Relaxed structures: NbWS4

In NbWS4, a fraction x of the S atoms was replaced by Se. Every composition used one cell of 12 atoms with 8 of these sites, and the atoms and the lattice relaxed.

NbWSeS3 (Cm), relaxed in PBE+D3(BJ) (VASP):
{"group": "Cm", "cell": {"a": 11.328, "b": 6.525, "c": 7.059, "beta": 121.69}, "sites": [["Nb", "2a", 0.4945, 0.5, 0.9969], ["Nb", "2a", 0.4958, 0, 0.9991], ["S", "2a", 0.0867, 0, 0.7477], ["S", "2a", 0.2508, 0.5, 0.2485], ["S", "4b", 0.3279, 0.2492, 0.7354], ["S", "4b", 0.4999, 0.251, 0.2596], ["Se", "2a", 0.0757, 0.5, 0.7162], ["Se", "2a", 0.2591, 0, 0.2799], ["W", "4b", 0.2535, 0.2495, 0.9986]]}

NbWSe2S2 (Pm), relaxed in PBE+D3(BJ) (VASP):
{"group": "Pm", "cell": {"a": 5.704, "b": 3.294, "c": 6.374, "beta": 106.33}, "sites": [["Nb", "1b", 0.4948, 0.5, 0.0009], ["S", "1a", 0.2497, 0, 0.7503], ["S", "1b", 0.9148, 0.5, 0.2467], ["Se", "1a", 0.4199, 0, 0.2864], ["Se", "1b", 0.7523, 0.5, 0.7254], ["W", "1a", 0.0058, 0, 0.0025]]}

NbWSe4 (Pm), relaxed in PBE+D3(BJ) (VASP):
{"group": "Pm", "cell": {"a": 5.816, "b": 3.358, "c": 6.508, "beta": 107.43}, "sites": [["Nb", "1a", 0.4913, 0, 0.0014], ["Se", "1a", 0.7487, 0, 0.7381], ["Se", "1a", 0.9252, 0, 0.266], ["Se", "1b", 0.2387, 0.5, 0.7265], ["Se", "1b", 0.4239, 0.5, 0.278], ["W", "1b", 0.0095, 0.5, 0.0021]]}
